Relaxed structures: SrPb3

In SrPb3, a fraction x of the Pb atoms was replaced by Sn. Every composition used one cell of 4 atoms with 3 of these sites, and the atoms and the lattice relaxed.

SrPb3 (Pm-3m), unstable to distortion according to a learned potential, relaxed in PBE (VASP):
{"group": "Pm-3m", "cell": {"a": 5.055}, "sites": [["Pb", "3c", 0, 0.5, 0.5], ["Sr", "1a", 0, 0, 0]]}

SrPb3 (Pm-3m), unstable to distortion according to a learned potential, relaxed in WC (SIESTA):
{"group": "Pm-3m", "cell": {"a": 4.978}, "sites": [["Pb", "3c", 0, 0.5, 0.5], ["Sr", "1a", 0, 0, 0]]}

SrSnPb2 (P4/mmm), unstable to distortion according to a learned potential, relaxed in WC (SIESTA):
{"group": "P4/mmm", "cell": {"a": 4.924, "c": 4.95}, "sites": [["Pb", "2e", 0, 0.5, 0.5], ["Sn", "1c", 0.5, 0.5, 0], ["Sr", "1a", 0, 0, 0]]}

SrSn2Pb (P4/mmm), unstable to distortion according to a learned potential, relaxed in WC (SIESTA):
{"group": "P4/mmm", "cell": {"a": 4.88, "c": 4.885}, "sites": [["Pb", "1c", 0.5, 0.5, 0], ["Sn", "2e", 0, 0.5, 0.5], ["Sr", "1a", 0, 0, 0]]}

SrSn3 (Pm-3m), unstable to distortion according to a learned potential, relaxed in WC (SIESTA):
{"group": "Pm-3m", "cell": {"a": 4.829}, "sites": [["Sn", "3c", 0, 0.5, 0.5], ["Sr", "1a", 0, 0, 0]]}
